Relaxed structures: PbTiO3

Biaxial strain was applied to PbTiO3 in the (001) plane. Positive strain is tensile. The atoms and the rest of the lattice relaxed, so that the only stress is the imposed one.

PbTiO3 (P4mm), -1% biaxial strain in the (001) plane, relaxed in PBE (VASP):
{"group": "P4mm", "cell": {"a": 3.803, "c": 4.855}, "sites": [["O", "1b", 0.5, 0.5, 0.9609], ["O", "2c", 0, 0.5, 0.4861], ["Pb", "1a", 0, 0, 0.1568], ["Ti", "1b", 0.5, 0.5, 0.6004]]}

PbTiO3 (P4mm), -0.5% biaxial strain in the (001) plane, relaxed in PBE (VASP):
{"group": "P4mm", "cell": {"a": 3.823, "c": 4.809}, "sites": [["O", "1b", 0.5, 0.5, 0.9625], ["O", "2c", 0, 0.5, 0.4865], ["Pb", "1a", 0, 0, 0.1559], ["Ti", "1b", 0.5, 0.5, 0.5989]]}

PbTiO3 (P4mm), +0.5% biaxial strain in the (001) plane, relaxed in PBE (VASP):
{"group": "P4mm", "cell": {"a": 3.861, "c": 4.71}, "sites": [["O", "1b", 0.5, 0.5, 0.9663], ["O", "2c", 0, 0.5, 0.4874], ["Pb", "1a", 0, 0, 0.1533], ["Ti", "1b", 0.5, 0.5, 0.5957]]}

PbTiO3 (P4mm), +1% biaxial strain in the (001) plane, relaxed in PBE (VASP):
{"group": "P4mm", "cell": {"a": 3.88, "c": 4.656}, "sites": [["O", "1b", 0.5, 0.5, 0.9686], ["O", "2c", 0, 0.5, 0.488], ["Pb", "1a", 0, 0, 0.1517], ["Ti", "1b", 0.5, 0.5, 0.5939]]}

PbTiO3 (P4mm), +1% biaxial strain in the (001) plane, other dimensions held, relaxed in PBE (VASP):
{"group": "P4mm", "cell": {"a": 3.88, "c": 4.761}, "sites": [["O", "1b", 0.5, 0.5, 0.9613], ["O", "2c", 0, 0.5, 0.4868], ["Pb", "1a", 0, 0, 0.1595], ["Ti", "1b", 0.5, 0.5, 0.5958]]}
